Computed properties of La3YN (Pm-3m)

This crystal was modelled from Pr3InN (Pm-3m) by replacing Pr by La, then replacing In by Y.

How was it computed?
Structure relaxed by PBEsol in the program VASP. Also run on that structure: r2SCAN (VASP). Relaxed separately: the machine-learned potential MACE-MPA-0 and PBE (Quantum ESPRESSO).

Computing times, on virtual CPUs of a shared server
Method | k-points | One run
PBEsol (VASP) | 7×7×7 | not given
PBE (Quantum ESPRESSO) | 7×7×7 | 2.7 min on 2 CPUs
r2SCAN (VASP) | 7×7×7 | not given
MACE-MPA-0 | n/a | under 1 s on 1 CPU
One run is the wall time to compute the 5-atom cell from scratch, at fixed geometry with those k-points, plus any analysis of its bands, orbitals and charges, which differs between methods.

The density of states is a broadened average over interpolated bands, and can be 20% or more from the value at the Fermi level itself.

Where are the atoms?
The crystal is cubic (Pm-3m). Its primitive cell in POSCAR format:
La3YN
1.0
-5.1365 0 0
0 -5.1365 0
0 0 5.1365
N Y La
1 1 3
Direct
0.5 0.5 0.5
0 0 0
0.5 0.5 0
0 0.5 0.5
0.5 0 0.5

What does the calculation predict?
Property | PBEsol | MACE-MPA-0 | r2SCAN | PBE
Formation energy (eV/atom) | −0.550 | −0.520 | n/a | −0.487
Volume per atom (Å³) | 27.10 | 28.59 | n/a | 28.66
Bulk modulus (GPa) | n/a | 48 | n/a | n/a
Density of states at E_F (states/eV per atom) | 1.04 | n/a | 0.91 | 1.12
Shear modulus (GPa) | n/a | 28 | n/a | n/a
Highest phonon at Γ (cm⁻¹) | 233 | 142 | n/a | 209

It has no band gap in PBEsol, and the states at the Fermi level are mainly La d and Y d.

What is known of its stability?
At 0 K, PBEsol finds no imaginary vibration at the zone centre, though MACE-MPA-0 finds a vibration that is very soft or unstable.